Relaxed structures: CaTi2O4

In CaTi2O4, every Ca atom was replaced by Mg, Zn or Sr. Each began in the structure of CaTi2O4, and the atoms and the lattice relaxed within its symmetry.

CaTi2O4 (Cmcm), relaxed in r2SCAN (VASP):
{"group": "Cmcm", "cell": {"a": 3.083, "b": 9.719, "c": 10.051}, "sites": [["Ca", "4c", 0, 0.121, 0.75], ["O", "4a", 0, 0, 0], ["O", "4c", 0, 0.4389, 0.75], ["O", "8f", 0, 0.2669, 0.1064], ["Ti", "8f", 0, 0.3764, 0.5639]]}

MgTi2O4 (Cmcm), relaxed in r2SCAN (VASP):
{"group": "Cmcm", "cell": {"a": 2.875, "b": 9.588, "c": 9.918}, "sites": [["Mg", "4c", 0, 0.1189, 0.75], ["O", "4a", 0, 0, 0], ["O", "4c", 0, 0.4654, 0.75], ["O", "8f", 0, 0.2756, 0.1174], ["Ti", "8f", 0, 0.3723, 0.5702]]}

MgTi2O4 (Cmcm), relaxed in PBEsol (Quantum ESPRESSO):
{"group": "Cmcm", "cell": {"a": 2.864, "b": 9.521, "c": 9.902}, "sites": [["Mg", "4c", 0, 0.1181, 0.75], ["O", "4a", 0, 0, 0], ["O", "4c", 0, 0.4628, 0.75], ["O", "8f", 0, 0.2755, 0.1175], ["Ti", "8f", 0, 0.3719, 0.5694]]}

ZnTi2O4 (Cmcm), relaxed in r2SCAN (VASP):
{"group": "Cmcm", "cell": {"a": 2.886, "b": 9.563, "c": 10.025}, "sites": [["O", "4a", 0, 0, 0], ["O", "4c", 0, 0.4661, 0.75], ["O", "8f", 0, 0.2744, 0.1149], ["Ti", "8f", 0, 0.3728, 0.5701], ["Zn", "4c", 0, 0.1196, 0.75]]}

ZnTi2O4 (Cmcm), relaxed in PBEsol (Quantum ESPRESSO):
{"group": "Cmcm", "cell": {"a": 2.865, "b": 9.487, "c": 10.003}, "sites": [["O", "4a", 0, 0, 0], ["O", "4c", 0, 0.4647, 0.75], ["O", "8f", 0, 0.2749, 0.1151], ["Ti", "8f", 0, 0.3723, 0.5698], ["Zn", "4c", 0, 0.1195, 0.75]]}

SrTi2O4 (Cmcm), relaxed in r2SCAN (VASP):
{"group": "Cmcm", "cell": {"a": 3.194, "b": 9.8, "c": 10.218}, "sites": [["O", "4a", 0, 0, 0], ["O", "4c", 0, 0.4254, 0.75], ["O", "8f", 0, 0.2629, 0.0998], ["Sr", "4c", 0, 0.1203, 0.75], ["Ti", "8f", 0, 0.3764, 0.5615]]}

SrTi2O4 (Cmcm), relaxed in PBEsol (Quantum ESPRESSO):
{"group": "Cmcm", "cell": {"a": 3.123, "b": 9.81, "c": 10.172}, "sites": [["O", "4a", 0, 0, 0], ["O", "4c", 0, 0.4244, 0.75], ["O", "8f", 0, 0.2627, 0.101], ["Sr", "4c", 0, 0.1186, 0.75], ["Ti", "8f", 0, 0.3756, 0.5626]]}

SrTi2O4 (Cmcm), held on the lattice of CaTi2O4, relaxed in r2SCAN (VASP):
{"group": "Cmcm", "cell": {"a": 3.084, "b": 9.719, "c": 10.049}, "sites": [["O", "4a", 0, 0, 0], ["O", "4c", 0, 0.4247, 0.75], ["O", "8f", 0, 0.2628, 0.1019], ["Sr", "4c", 0, 0.1188, 0.75], ["Ti", "8f", 0, 0.3759, 0.5624]]}

SrTi2O4 (Cmcm), held on the lattice of CaTi2O4, relaxed in PBEsol (Quantum ESPRESSO):
{"group": "Cmcm", "cell": {"a": 3.027, "b": 9.697, "c": 10.02}, "sites": [["O", "4a", 0, 0, 0], ["O", "4c", 0, 0.4232, 0.75], ["O", "8f", 0, 0.2635, 0.1029], ["Sr", "4c", 0, 0.1171, 0.75], ["Ti", "8f", 0, 0.3751, 0.5632]]}
